Relaxed structures: Fe2O3

In Fe2O3, one O atom in 24 (site 1 of 2) was replaced by P, Cl or Se. All runs used one cell of 40 atoms, in which the atoms and the lattice relaxed.

Fe2O3 (Pbcn), spin-polarized, relaxed in HSE06:
{"group": "Pbcn", "cell": {"a": 7.44, "b": 5.098, "c": 5.245}, "sites": [["Fe", "8d", 0.1126, 0.2485, 0.0298], ["O", "4c", 0, 0.0469, 0.75], ["O", "8d", 0.1537, 0.3928, 0.3991]]}

P substituting for O (site 1 of 2) in Fe2O3 (Pbcn), 1 in 24, spin-polarized, relaxed in r2SCAN (doubtful: the run may have ended in a false, metastable or unconverged electronic or spin state):
{"group": "C2", "cell": {"a": 10.617, "b": 10.192, "c": 7.293, "beta": 91.47}, "sites": [["Fe", "4c", 0.1093, 0.5017, 0.3864], ["Fe", "4c", 0.1094, 0.9989, 0.3888], ["Fe", "4c", 0.11, 0.2507, 0.114], ["Fe", "4c", 0.1134, 0.7468, 0.0984], ["Fe", "4c", 0.1328, 0.9975, 0.8897], ["Fe", "4c", 0.1395, 0.7496, 0.613], ["Fe", "4c", 0.1427, 0.2544, 0.6133], ["Fe", "4c", 0.1557, 0.4959, 0.8909], ["O", "2a", 0, 0.1094, 0], ["O", "2b", 0, 0.3546, 0.5], ["O", "2b", 0, 0.851, 0.5], ["O", "4c", 0.066, 0.8148, 0.8542], ["O", "4c", 0.076, 0.0738, 0.6558], ["O", "4c", 0.0818, 0.3283, 0.8469], ["O", "4c", 0.0883, 0.5669, 0.6559], ["O", "4c", 0.168, 0.6815, 0.3332], ["O", "4c", 0.1688, 0.9298, 0.1548], ["O", "4c", 0.173, 0.1802, 0.3498], ["O", "4c", 0.1838, 0.4291, 0.1411], ["O", "4c", 0.2443, 0.6516, 0.9904], ["O", "4c", 0.2486, 0.8988, 0.5091], ["P", "2a", 0, 0.5846, 0]]}

P substituting for O (site 1 of 2) in Fe2O3 (Pbcn), 1 in 24, spin-polarized, relaxed in PBEsol (doubtful):
{"group": "C2", "cell": {"a": 10.015, "b": 9.72, "c": 6.899, "beta": 90.89}, "sites": [["Fe", "4c", 0.1038, 0.0035, 0.3986], ["Fe", "4c", 0.1057, 0.2508, 0.1041], ["Fe", "4c", 0.1068, 0.5, 0.3922], ["Fe", "4c", 0.1143, 0.7492, 0.1038], ["Fe", "4c", 0.1402, 0.9998, 0.8978], ["Fe", "4c", 0.1441, 0.2514, 0.6028], ["Fe", "4c", 0.145, 0.7523, 0.6039], ["Fe", "4c", 0.1582, 0.4914, 0.8774], ["O", "2a", 0, 0.1003, 0], ["O", "2b", 0, 0.3484, 0.5], ["O", "2b", 0, 0.8486, 0.5], ["O", "4c", 0.0755, 0.0733, 0.6563], ["O", "4c", 0.0777, 0.8201, 0.8445], ["O", "4c", 0.078, 0.3181, 0.8413], ["O", "4c", 0.08, 0.571, 0.6463], ["O", "4c", 0.1589, 0.9348, 0.1624], ["O", "4c", 0.1734, 0.1815, 0.3455], ["O", "4c", 0.1765, 0.6793, 0.345], ["O", "4c", 0.1808, 0.4264, 0.1494], ["O", "4c", 0.2454, 0.1518, 0.003], ["O", "4c", 0.2485, 0.9053, 0.503], ["P", "2a", 0, 0.5822, 0]]}

Cl substituting for O (site 1 of 2) in Fe2O3 (Pbcn), 1 in 24, spin-polarized, relaxed in r2SCAN (doubtful: the run may have ended in a false, metastable or unconverged electronic or spin state):
{"group": "C2", "cell": {"a": 10.53, "b": 10.212, "c": 7.316, "beta": 91.6}, "sites": [["Cl", "2a", 0, 0.5808, 0], ["Fe", "4c", 0.1051, 0.0041, 0.3878], ["Fe", "4c", 0.1098, 0.2524, 0.0949], ["Fe", "4c", 0.1098, 0.5009, 0.3792], ["Fe", "4c", 0.1126, 0.7541, 0.0988], ["Fe", "4c", 0.1405, 0.249, 0.6068], ["Fe", "4c", 0.142, 0.0039, 0.8893], ["Fe", "4c", 0.1423, 0.7543, 0.6134], ["Fe", "4c", 0.1615, 0.4759, 0.8406], ["O", "2a", 0, 0.1094, 0], ["O", "2b", 0, 0.3537, 0.5], ["O", "2b", 0, 0.8515, 0.5], ["O", "4c", 0.0641, 0.3158, 0.8497], ["O", "4c", 0.0654, 0.8181, 0.856], ["O", "4c", 0.0792, 0.5742, 0.6445], ["O", "4c", 0.0796, 0.0698, 0.6518], ["O", "4c", 0.1642, 0.9282, 0.1493], ["O", "4c", 0.1699, 0.6827, 0.3345], ["O", "4c", 0.1709, 0.1814, 0.3319], ["O", "4c", 0.1856, 0.4189, 0.1516], ["O", "4c", 0.2458, 0.1665, 0.9945], ["O", "4c", 0.2479, 0.4022, 0.511]]}

Cl substituting for O (site 1 of 2) in Fe2O3 (Pbcn), 1 in 24, spin-polarized, relaxed in PBEsol (doubtful):
{"group": "C2", "cell": {"a": 9.989, "b": 9.766, "c": 6.993, "beta": 91.41}, "sites": [["Cl", "2a", 0, 0.6728, 0], ["Fe", "4c", 0.099, 0.2462, 0.6044], ["Fe", "4c", 0.1083, 0.4977, 0.8964], ["Fe", "4c", 0.1084, 0.9987, 0.8978], ["Fe", "4c", 0.1105, 0.7481, 0.6076], ["Fe", "4c", 0.1432, 0.9992, 0.3981], ["Fe", "4c", 0.1441, 0.4955, 0.4002], ["Fe", "4c", 0.1455, 0.2486, 0.1074], ["Fe", "4c", 0.1682, 0.7706, 0.1786], ["O", "2a", 0, 0.1509, 0], ["O", "2b", 0, 0.4, 0.5], ["O", "2b", 0, 0.9006, 0.5], ["O", "4c", 0.069, 0.6722, 0.3629], ["O", "4c", 0.0717, 0.9388, 0.1582], ["O", "4c", 0.0771, 0.1766, 0.348], ["O", "4c", 0.0786, 0.4291, 0.1555], ["O", "4c", 0.1527, 0.3184, 0.846], ["O", "4c", 0.1761, 0.0686, 0.6572], ["O", "4c", 0.1764, 0.5669, 0.6556], ["O", "4c", 0.1788, 0.8265, 0.834], ["O", "4c", 0.2452, 0.0933, 0.0074], ["O", "4c", 0.2471, 0.3432, 0.504]]}

Se substituting for O (site 1 of 2) in Fe2O3 (Pbcn), 1 in 24, spin-polarized, relaxed in r2SCAN (doubtful: the run may have ended in a false, metastable or unconverged electronic or spin state):
{"group": "C2", "cell": {"a": 10.553, "b": 10.252, "c": 7.488, "beta": 90.83}, "sites": [["Fe", "4c", 0.1015, 0.9995, 0.3866], ["Fe", "4c", 0.1109, 0.5075, 0.3844], ["Fe", "4c", 0.1117, 0.2542, 0.1125], ["Fe", "4c", 0.1134, 0.7476, 0.0976], ["Fe", "4c", 0.1399, 0.2457, 0.6062], ["Fe", "4c", 0.1416, 0.0053, 0.894], ["Fe", "4c", 0.1436, 0.7643, 0.6223], ["Fe", "4c", 0.1678, 0.4839, 0.812], ["O", "2a", 0, 0.1079, 0], ["O", "2b", 0, 0.3542, 0.5], ["O", "2b", 0, 0.8494, 0.5], ["O", "4c", 0.0647, 0.8137, 0.8577], ["O", "4c", 0.0776, 0.0672, 0.6551], ["O", "4c", 0.078, 0.3198, 0.8417], ["O", "4c", 0.0783, 0.5841, 0.6326], ["O", "4c", 0.1614, 0.9286, 0.1464], ["O", "4c", 0.1729, 0.6845, 0.32], ["O", "4c", 0.1777, 0.1767, 0.3498], ["O", "4c", 0.1948, 0.4182, 0.1799], ["O", "4c", 0.244, 0.4052, 0.5286], ["O", "4c", 0.2492, 0.6539, 0.9956], ["Se", "2a", 0, 0.569, 0]]}

Se substituting for O (site 1 of 2) in Fe2O3 (Pbcn), 1 in 24, spin-polarized, relaxed in PBEsol (doubtful):
{"group": "C2", "cell": {"a": 10.088, "b": 9.802, "c": 7.037, "beta": 90.25}, "sites": [["Fe", "4c", 0.1005, 0.2456, 0.6033], ["Fe", "4c", 0.1066, 0.0015, 0.8961], ["Fe", "4c", 0.1073, 0.7438, 0.6057], ["Fe", "4c", 0.1139, 0.5017, 0.8913], ["Fe", "4c", 0.1405, 0.0011, 0.3948], ["Fe", "4c", 0.1459, 0.2499, 0.1039], ["Fe", "4c", 0.1502, 0.4829, 0.3878], ["Fe", "4c", 0.167, 0.7725, 0.1909], ["O", "2a", 0, 0.1531, 0], ["O", "2b", 0, 0.3961, 0.5], ["O", "2b", 0, 0.8985, 0.5], ["O", "4c", 0.0663, 0.667, 0.3631], ["O", "4c", 0.073, 0.9416, 0.1558], ["O", "4c", 0.0757, 0.4292, 0.1449], ["O", "4c", 0.0772, 0.1789, 0.3477], ["O", "4c", 0.1555, 0.3193, 0.8476], ["O", "4c", 0.17, 0.0689, 0.6546], ["O", "4c", 0.1812, 0.5681, 0.6607], ["O", "4c", 0.1826, 0.8311, 0.8235], ["O", "4c", 0.2416, 0.8334, 0.4747], ["O", "4c", 0.244, 0.0986, 0.9987], ["Se", "2a", 0, 0.6817, 0]]}
